Relaxed structures: RuRh4

Films of RuRh4 with (001) faces were cut to different thicknesses. Each has the bulk's composition, and bare surfaces. The in-plane lattice was held at the bulk's, and all atoms relaxed.

RuRh4 (I4/m), relaxed in PBEsol:
{"group": "I4/m", "cell": {"a": 5.974, "c": 3.772}, "sites": [["Rh", "8h", 0.1022, 0.2984, 0.5], ["Ru", "2a", 0, 0, 0]]}

The (001) surface of RuRh4 (I4/m), 3.8 Å film, relaxed in r2SCAN:
10
Lattice="6.0041 0 0 0 6.0041 0 0 0 14.8861" pbc="T T F"
Rh 1.821 0.653 6.542
Rh 5.351 1.821 6.542
Rh 0.653 4.183 6.542
Rh 4.183 5.351 6.542
Ru 3.002 3.002 6.736
Ru 0 0 8.15
Rh 3.655 1.181 8.344
Rh 1.181 2.349 8.344
Rh 4.823 3.655 8.344
Rh 2.349 4.823 8.344

The (001) surface of RuRh4 (I4/m), 3.8 Å film, relaxed in PBEsol:
10
Lattice="5.9739 0 0 0 5.9739 0 0 0 14.8861" pbc="T T F"
Rh 1.81 0.641 6.552
Rh 5.333 1.81 6.552
Rh 0.641 4.164 6.552
Rh 4.164 5.333 6.552
Ru 2.987 2.987 6.709
Ru 0 0 8.177
Rh 3.628 1.177 8.334
Rh 1.177 2.346 8.334
Rh 4.797 3.628 8.334
Rh 2.346 4.797 8.334

The (001) surface of RuRh4 (I4/m), 5.7 Å film, relaxed in r2SCAN:
15
Lattice="6.0041 0 0 0 6.0041 0 0 0 16.7721" pbc="T T F"
Rh 1.803 0.622 6.556
Rh 5.382 1.803 6.556
Ru 3.002 3.002 6.618
Rh 0.622 4.201 6.556
Rh 4.201 5.382 6.556
Ru 0 0 8.386
Rh 3.611 1.208 8.386
Rh 1.208 2.393 8.386
Rh 4.796 3.611 8.386
Rh 2.393 4.796 8.386
Rh 1.803 0.622 10.216
Rh 5.382 1.803 10.216
Ru 3.002 3.002 10.154
Rh 0.622 4.201 10.216
Rh 4.201 5.382 10.216

The (001) surface of RuRh4 (I4/m), 5.7 Å film, relaxed in PBEsol:
15
Lattice="5.9739 0 0 0 5.9739 0 0 0 16.7721" pbc="T T F"
Rh 1.794 0.615 6.565
Rh 5.359 1.794 6.565
Ru 2.987 2.987 6.618
Rh 0.615 4.18 6.565
Rh 4.18 5.359 6.565
Ru 0 0 8.386
Rh 3.591 1.202 8.386
Rh 1.202 2.383 8.386
Rh 4.772 3.591 8.386
Rh 2.383 4.772 8.386
Rh 1.794 0.615 10.207
Rh 5.359 1.794 10.207
Ru 2.987 2.987 10.154
Rh 0.615 4.18 10.207
Rh 4.18 5.359 10.207

The (001) surface of RuRh4 (I4/m), 7.5 Å film, relaxed in r2SCAN:
20
Lattice="6.0041 0 0 0 6.0041 0 0 0 18.6582" pbc="T T F"
Rh 1.809 0.633 6.542
Rh 5.371 1.809 6.542
Rh 0.633 4.196 6.542
Rh 4.196 5.371 6.542
Ru 3.002 3.002 6.61
Ru 0 0 8.287
Rh 3.606 1.223 8.375
Rh 1.223 2.398 8.375
Rh 4.781 3.606 8.375
Rh 2.398 4.781 8.375
Rh 1.779 0.604 10.283
Rh 5.4 1.779 10.283
Rh 0.604 4.225 10.283
Rh 4.225 5.4 10.283
Ru 3.002 3.002 10.371
Ru 0 0 12.048
Rh 3.635 1.193 12.116
Rh 1.193 2.369 12.116
Rh 4.811 3.635 12.116
Rh 2.369 4.811 12.116

The (001) surface of RuRh4 (I4/m), 7.5 Å film, relaxed in PBEsol:
20
Lattice="5.9739 0 0 0 5.9739 0 0 0 18.6582" pbc="T T F"
Rh 1.799 0.624 6.557
Rh 5.35 1.799 6.557
Ru 2.987 2.987 6.615
Rh 0.624 4.175 6.557
Rh 4.175 5.35 6.557
Ru 0 0 8.31
Rh 3.588 1.214 8.378
Rh 1.214 2.385 8.378
Rh 4.76 3.588 8.378
Rh 2.385 4.76 8.378
Rh 1.773 0.601 10.281
Rh 5.372 1.773 10.281
Ru 2.987 2.987 10.348
Rh 0.601 4.2 10.281
Rh 4.2 5.372 10.281
Ru 0 0 12.043
Rh 3.611 1.188 12.101
Rh 1.188 2.363 12.101
Rh 4.786 3.611 12.101
Rh 2.363 4.786 12.101
